Relaxed structures: InGa2AlO6

Biaxial strain was applied to InGa2AlO6 in the (0001) plane. Positive strain is tensile. The atoms and the rest of the lattice relaxed, so that the only stress is the imposed one.

InGa2AlO6 (R3), -2.4% biaxial strain in the (0001) plane, relaxed in PBEsol (VASP):
{"group": "R3", "cell": {"a": 4.956, "c": 13.9}, "sites": [["Al", "3a", 0, 0, 0.6522], ["Ga", "3a", 0, 0, 0.3492], ["Ga", "3a", 0, 0, 0.859], ["In", "3a", 0, 0, 0.1395], ["O", "9b", 0.0078, 0.3239, 0.2539], ["O", "9b", 0.062, 0.6962, 0.4128]]}

InGa2AlO6 (R3), -1.2% biaxial strain in the (0001) plane, relaxed in PBEsol (VASP):
{"group": "R3", "cell": {"a": 5.017, "c": 13.768}, "sites": [["Al", "3a", 0, 0, 0.6516], ["Ga", "3a", 0, 0, 0.3504], ["Ga", "3a", 0, 0, 0.8597], ["In", "3a", 0, 0, 0.1387], ["O", "9b", 0.0073, 0.3231, 0.2538], ["O", "9b", 0.062, 0.6954, 0.4128]]}

InGa2AlO6 (R3), +1.2% biaxial strain in the (0001) plane, relaxed in PBEsol (VASP):
{"group": "R3", "cell": {"a": 5.139, "c": 13.517}, "sites": [["Al", "3a", 0, 0, 0.3496], ["Ga", "3a", 0, 0, 0.139], ["Ga", "3a", 0, 0, 0.6472], ["In", "3a", 0, 0, 0.8628], ["O", "9b", 0.0175, 0.3448, 0.4131], ["O", "9b", 0.027, 0.7284, 0.254]]}

InGa2AlO6 (R3), +2.4% biaxial strain in the (0001) plane, relaxed in PBEsol (VASP):
{"group": "R3", "cell": {"a": 5.2, "c": 13.398}, "sites": [["Al", "3a", 0, 0, 0.3501], ["Ga", "3a", 0, 0, 0.1384], ["Ga", "3a", 0, 0, 0.6461], ["In", "3a", 0, 0, 0.8635], ["O", "9b", 0.0174, 0.3452, 0.4133], ["O", "9b", 0.0261, 0.7282, 0.254]]}

InGa2AlO6 (R3), +2.4% biaxial strain in the (0001) plane, other dimensions held, relaxed in PBEsol (VASP):
{"group": "R3", "cell": {"a": 5.2, "c": 13.64}, "sites": [["Al", "3a", 0, 0, 0.3492], ["Ga", "3a", 0, 0, 0.1385], ["Ga", "3a", 0, 0, 0.6466], ["In", "3a", 0, 0, 0.8623], ["O", "9b", 0.0174, 0.3451, 0.4133], ["O", "9b", 0.0258, 0.7275, 0.2545]]}
